Relaxed structures: ZrTi3Si4

A uniaxial stress strained ZrTi3Si4 along [010]. Positive strain is tensile. Indices refer to the conventional cell of the ordered crystal (P21/m). The atoms and the rest of the lattice relaxed, so that the only stress is the imposed one.

ZrTi3Si4 (P21/m), relaxed in PBEsol (Quantum ESPRESSO):
{"group": "P2_1/m", "cell": {"a": 6.589, "b": 3.662, "c": 10.11, "beta": 90.67}, "sites": [["Si", "2e", 0.0258, 0.75, 0.1781], ["Si", "2e", 0.0528, 0.75, 0.6745], ["Si", "2e", 0.4486, 0.25, 0.9275], ["Si", "2e", 0.4564, 0.25, 0.4311], ["Ti", "2e", 0.1742, 0.75, 0.4353], ["Ti", "2e", 0.1773, 0.75, 0.9381], ["Ti", "2e", 0.3277, 0.25, 0.6835], ["Zr", "2e", 0.3188, 0.25, 0.1866]]}

ZrTi3Si4 (P21/m), +0.75% uniaxial strain along [010], relaxed in r2SCAN (VASP):
{"group": "P2_1/m", "cell": {"a": 6.627, "b": 3.704, "c": 10.162, "beta": 90.68}, "sites": [["Si", "2e", 0.026, 0.75, 0.1791], ["Si", "2e", 0.0526, 0.75, 0.6756], ["Si", "2e", 0.4494, 0.25, 0.9284], ["Si", "2e", 0.4568, 0.25, 0.4321], ["Ti", "2e", 0.1739, 0.75, 0.4355], ["Ti", "2e", 0.1772, 0.75, 0.9377], ["Ti", "2e", 0.3274, 0.25, 0.6835], ["Zr", "2e", 0.319, 0.25, 0.1869]]}

ZrTi3Si4 (P21/m), +0.75% uniaxial strain along [010], relaxed in PBEsol (Quantum ESPRESSO):
{"group": "P2_1/m", "cell": {"a": 6.567, "b": 3.689, "c": 10.1, "beta": 90.7}, "sites": [["Si", "2e", 0.0258, 0.75, 0.1782], ["Si", "2e", 0.0528, 0.75, 0.6746], ["Si", "2e", 0.4488, 0.25, 0.9274], ["Si", "2e", 0.4566, 0.25, 0.4313], ["Ti", "2e", 0.1743, 0.75, 0.4349], ["Ti", "2e", 0.1774, 0.75, 0.9377], ["Ti", "2e", 0.3277, 0.25, 0.6831], ["Zr", "2e", 0.3187, 0.25, 0.1863]]}

ZrTi3Si4 (P21/m), +1.5% uniaxial strain along [010], relaxed in r2SCAN (VASP):
{"group": "P2_1/m", "cell": {"a": 6.607, "b": 3.731, "c": 10.152, "beta": 90.7}, "sites": [["Si", "2e", 0.0259, 0.75, 0.1791], ["Si", "2e", 0.0526, 0.75, 0.6756], ["Si", "2e", 0.4497, 0.25, 0.9283], ["Si", "2e", 0.457, 0.25, 0.4323], ["Ti", "2e", 0.174, 0.75, 0.4352], ["Ti", "2e", 0.1774, 0.75, 0.9374], ["Ti", "2e", 0.3274, 0.25, 0.6832], ["Zr", "2e", 0.3189, 0.25, 0.1866]]}

ZrTi3Si4 (P21/m), +1.5% uniaxial strain along [010], relaxed in PBEsol (Quantum ESPRESSO):
{"group": "P2_1/m", "cell": {"a": 6.545, "b": 3.716, "c": 10.091, "beta": 90.72}, "sites": [["Si", "2e", 0.0257, 0.75, 0.1782], ["Si", "2e", 0.0528, 0.75, 0.6746], ["Si", "2e", 0.4491, 0.25, 0.9273], ["Si", "2e", 0.4568, 0.25, 0.4314], ["Ti", "2e", 0.1743, 0.75, 0.4345], ["Ti", "2e", 0.1775, 0.75, 0.9373], ["Ti", "2e", 0.3276, 0.25, 0.6828], ["Zr", "2e", 0.3186, 0.25, 0.186]]}

ZrTi3Si4 (P21/m), +2.25% uniaxial strain along [010], relaxed in r2SCAN (VASP):
{"group": "P2_1/m", "cell": {"a": 6.587, "b": 3.759, "c": 10.143, "beta": 90.72}, "sites": [["Si", "2e", 0.0259, 0.75, 0.1791], ["Si", "2e", 0.0526, 0.75, 0.6757], ["Si", "2e", 0.4499, 0.25, 0.9282], ["Si", "2e", 0.4572, 0.25, 0.4324], ["Ti", "2e", 0.1741, 0.75, 0.4348], ["Ti", "2e", 0.1775, 0.75, 0.937], ["Ti", "2e", 0.3273, 0.25, 0.6829], ["Zr", "2e", 0.3188, 0.25, 0.1863]]}

ZrTi3Si4 (P21/m), +2.25% uniaxial strain along [010], relaxed in PBEsol (Quantum ESPRESSO):
{"group": "P2_1/m", "cell": {"a": 6.524, "b": 3.744, "c": 10.082, "beta": 90.73}, "sites": [["Si", "2e", 0.0257, 0.75, 0.1782], ["Si", "2e", 0.0528, 0.75, 0.6747], ["Si", "2e", 0.4493, 0.25, 0.9273], ["Si", "2e", 0.457, 0.25, 0.4315], ["Ti", "2e", 0.1744, 0.75, 0.4342], ["Ti", "2e", 0.1776, 0.75, 0.937], ["Ti", "2e", 0.3276, 0.25, 0.6825], ["Zr", "2e", 0.3186, 0.25, 0.1856]]}

ZrTi3Si4 (P21/m), +2.25% uniaxial strain along [010], other dimensions held, relaxed in r2SCAN (VASP):
{"group": "P2_1/m", "cell": {"a": 6.649, "b": 3.759, "c": 10.174, "beta": 90.65}, "sites": [["Si", "2e", 0.0261, 0.75, 0.179], ["Si", "2e", 0.0523, 0.75, 0.6756], ["Si", "2e", 0.4501, 0.25, 0.9281], ["Si", "2e", 0.4573, 0.25, 0.4323], ["Ti", "2e", 0.1747, 0.75, 0.435], ["Ti", "2e", 0.1779, 0.75, 0.9369], ["Ti", "2e", 0.3267, 0.25, 0.6831], ["Zr", "2e", 0.3184, 0.25, 0.1865]]}

ZrTi3Si4 (P21/m), +2.25% uniaxial strain along [010], other dimensions held, relaxed in PBEsol (Quantum ESPRESSO):
{"group": "P2_1/m", "cell": {"a": 6.589, "b": 3.744, "c": 10.11, "beta": 90.67}, "sites": [["Si", "2e", 0.026, 0.75, 0.178], ["Si", "2e", 0.0524, 0.75, 0.6746], ["Si", "2e", 0.4495, 0.25, 0.9272], ["Si", "2e", 0.4571, 0.25, 0.4314], ["Ti", "2e", 0.175, 0.75, 0.4343], ["Ti", "2e", 0.1782, 0.75, 0.9369], ["Ti", "2e", 0.327, 0.25, 0.6827], ["Zr", "2e", 0.318, 0.25, 0.1858]]}
